Relaxed structures: MoB

Shear strain was applied to MoB between [110] and [001]. The strain is the decrease of the right angle between them, in hundredths of a radian. Only the atoms relaxed in the strained cells.

MoB (I41/amd), relaxed in optB86b-vdW (VASP):
{"group": "I4_1/amd", "origin": 2, "cell": {"a": 3.117, "c": 16.973}, "sites": [["B", "8e", 0, 0.25, 0.2195], ["Mo", "8e", 0, 0.25, 0.072]]}

MoB (I41/amd), relaxed in vdW-DF3-opt1 (Quantum ESPRESSO):
{"group": "I4_1/amd", "origin": 2, "cell": {"a": 3.11, "c": 16.936}, "sites": [["B", "8e", 0, 0.25, 0.2196], ["Mo", "8e", 0, 0.25, 0.072]]}

MoB (I41/amd), +0.75% shear strain between [110] and [001], relaxed in r2SCAN (our DFT code):
{"group": "C2/c", "cell": {"a": 4.406, "b": 4.406, "c": 8.749, "beta": 104.15}, "sites": [["B", "8f", 0.1553, 0.1253, 0.0608], ["Mo", "8f", 0.1965, 0.3749, 0.6436]]}

MoB (I41/amd), +0.75% shear strain between [110] and [001], relaxed in PBEsol (our DFT code):
{"group": "C2/c", "cell": {"a": 4.387, "b": 4.387, "c": 8.708, "beta": 104.16}, "sites": [["B", "8f", 0.1555, 0.1253, 0.0611], ["Mo", "8f", 0.1966, 0.3749, 0.6438]]}

MoB (I41/amd), +0.75% shear strain between [110] and [001], relaxed in vdW-DF3-opt1 (Quantum ESPRESSO):
{"group": "C2/c", "cell": {"a": 4.398, "b": 4.398, "c": 8.733, "beta": 104.15}, "sites": [["B", "8f", 0.1554, 0.1253, 0.0608], ["Mo", "8f", 0.1968, 0.3748, 0.644]]}

MoB (I41/amd), +0.75% shear strain between [110] and [001], relaxed in r2SCAN+SOC (our DFT code):
{"group": "C2/c", "cell": {"a": 4.406, "b": 4.406, "c": 8.749, "beta": 104.15}, "sites": [["B", "8f", 0.1553, 0.1253, 0.0608], ["Mo", "8f", 0.1965, 0.3749, 0.6436]]}

MoB (I41/amd), +0.75% shear strain between [110] and [001], relaxed in HSE06 (our DFT code):
{"group": "C2/c", "cell": {"a": 4.385, "b": 4.385, "c": 8.7, "beta": 104.17}, "sites": [["B", "8f", 0.1554, 0.1253, 0.0609], ["Mo", "8f", 0.1966, 0.3748, 0.6438]]}

MoB (I41/amd), +1.5% shear strain between [110] and [001], relaxed in r2SCAN (our DFT code):
{"group": "C2/c", "cell": {"a": 4.406, "b": 4.406, "c": 8.733, "beta": 103.75}, "sites": [["B", "8f", 0.1553, 0.1256, 0.0608], ["Mo", "8f", 0.1963, 0.3747, 0.6436]]}

MoB (I41/amd), +1.5% shear strain between [110] and [001], relaxed in PBEsol (our DFT code):
{"group": "C2/c", "cell": {"a": 4.387, "b": 4.387, "c": 8.692, "beta": 103.76}, "sites": [["B", "8f", 0.1554, 0.1255, 0.0611], ["Mo", "8f", 0.1964, 0.3747, 0.6438]]}

MoB (I41/amd), +1.5% shear strain between [110] and [001], relaxed in vdW-DF3-opt1 (Quantum ESPRESSO):
{"group": "C2/c", "cell": {"a": 4.398, "b": 4.398, "c": 8.717, "beta": 103.75}, "sites": [["B", "8f", 0.1553, 0.1256, 0.0608], ["Mo", "8f", 0.1965, 0.3747, 0.644]]}

MoB (I41/amd), +1.5% shear strain between [110] and [001], relaxed in r2SCAN+SOC (our DFT code):
{"group": "C2/c", "cell": {"a": 4.406, "b": 4.406, "c": 8.733, "beta": 103.75}, "sites": [["B", "8f", 0.1553, 0.1256, 0.0608], ["Mo", "8f", 0.1963, 0.3747, 0.6436]]}

MoB (I41/amd), +1.5% shear strain between [110] and [001], relaxed in HSE06 (our DFT code):
{"group": "C2/c", "cell": {"a": 4.385, "b": 4.385, "c": 8.684, "beta": 103.76}, "sites": [["B", "8f", 0.1554, 0.1255, 0.0609], ["Mo", "8f", 0.1964, 0.3747, 0.6437]]}

MoB (I41/amd), +2.25% shear strain between [110] and [001], relaxed in r2SCAN (our DFT code):
{"group": "C2/c", "cell": {"a": 4.406, "b": 4.406, "c": 8.718, "beta": 103.34}, "sites": [["B", "8f", 0.1552, 0.1259, 0.0608], ["Mo", "8f", 0.196, 0.3746, 0.6436]]}

MoB (I41/amd), +2.25% shear strain between [110] and [001], relaxed in PBEsol (our DFT code):
{"group": "C2/c", "cell": {"a": 4.388, "b": 4.387, "c": 8.676, "beta": 103.35}, "sites": [["B", "8f", 0.1554, 0.1258, 0.0612], ["Mo", "8f", 0.1961, 0.3746, 0.6438]]}

MoB (I41/amd), +2.25% shear strain between [110] and [001], relaxed in optB86b-vdW (VASP):
{"group": "C2/c", "cell": {"a": 4.409, "b": 4.409, "c": 8.72, "beta": 103.35}, "sites": [["B", "8f", 0.1555, 0.1259, 0.0611], ["Mo", "8f", 0.1963, 0.3745, 0.644]]}

MoB (I41/amd), +2.25% shear strain between [110] and [001], relaxed in vdW-DF3-opt1 (Quantum ESPRESSO):
{"group": "C2/c", "cell": {"a": 4.398, "b": 4.398, "c": 8.701, "beta": 103.35}, "sites": [["B", "8f", 0.1553, 0.1259, 0.0609], ["Mo", "8f", 0.1963, 0.3745, 0.644]]}

MoB (I41/amd), +2.25% shear strain between [110] and [001], relaxed in r2SCAN+SOC (our DFT code):
{"group": "C2/c", "cell": {"a": 4.406, "b": 4.406, "c": 8.717, "beta": 103.35}, "sites": [["B", "8f", 0.1552, 0.1259, 0.0609], ["Mo", "8f", 0.196, 0.3746, 0.6436]]}

MoB (I41/amd), +2.25% shear strain between [110] and [001], relaxed in HSE06 (our DFT code):
{"group": "C2/c", "cell": {"a": 4.385, "b": 4.385, "c": 8.669, "beta": 103.36}, "sites": [["B", "8f", 0.1554, 0.1258, 0.0609], ["Mo", "8f", 0.1961, 0.3746, 0.6437]]}
